Relaxed structures: TaWCN

In TaWCN, every Ta atom was replaced by V, Nb or Ru. Each began in the structure of TaWCN, and the atoms and the lattice relaxed within its symmetry.

TaWCN (Pmm2), relaxed in MS2 (GPAW):
{"group": "Pmm2", "cell": {"a": 2.851, "b": 2.919, "c": 5.052}, "sites": [["C", "1a", 0, 0, 0.8363], ["N", "1b", 0, 0.5, 0.3315], ["Ta", "1c", 0.5, 0, 0.4997], ["W", "1d", 0.5, 0.5, 0.9992]]}

VWCN (Pmm2), relaxed in PBEsol (VASP):
{"group": "Pmm2", "cell": {"a": 2.743, "b": 2.826, "c": 4.864}, "sites": [["C", "1a", 0, 0, 0.8244], ["N", "1b", 0, 0.5, 0.3413], ["V", "1c", 0.5, 0, 0.4989], ["W", "1d", 0.5, 0.5, 0.0021]]}

NbWCN (Pmm2), relaxed in PBEsol (VASP):
{"group": "Pmm2", "cell": {"a": 2.84, "b": 2.92, "c": 5.061}, "sites": [["C", "1a", 0, 0, 0.8383], ["N", "1b", 0, 0.5, 0.3291], ["Nb", "1c", 0.5, 0, 0.4988], ["W", "1d", 0.5, 0.5, 0.0005]]}

RuWCN (Pmm2), unstable to distortion according to a learned potential, relaxed in PBEsol (VASP):
{"group": "Pmm2", "cell": {"a": 2.808, "b": 2.924, "c": 4.848}, "sites": [["C", "1a", 0, 0, 0.8366], ["N", "1b", 0, 0.5, 0.3311], ["Ru", "1c", 0.5, 0, 0.4979], ["W", "1d", 0.5, 0.5, 0.0011]]}

RuWCN (Pmm2), unstable to distortion according to a learned potential, relaxed in MS2 (GPAW):
{"group": "Pmm2", "cell": {"a": 2.819, "b": 2.935, "c": 4.834}, "sites": [["C", "1a", 0, 0, 0.839], ["N", "1b", 0, 0.5, 0.3343], ["Ru", "1c", 0.5, 0, 0.492], ["W", "1d", 0.5, 0.5, 0.0015]]}

RuWCN (Pmm2), held on the lattice of TaWCN, relaxed in PBEsol (VASP):
{"group": "Pmm2", "cell": {"a": 2.847, "b": 2.921, "c": 5.052}, "sites": [["C", "1a", 0, 0, 0.8378], ["N", "1b", 0, 0.5, 0.323], ["Ru", "1c", 0.5, 0, 0.5032], ["W", "1d", 0.5, 0.5, 0.0027]]}
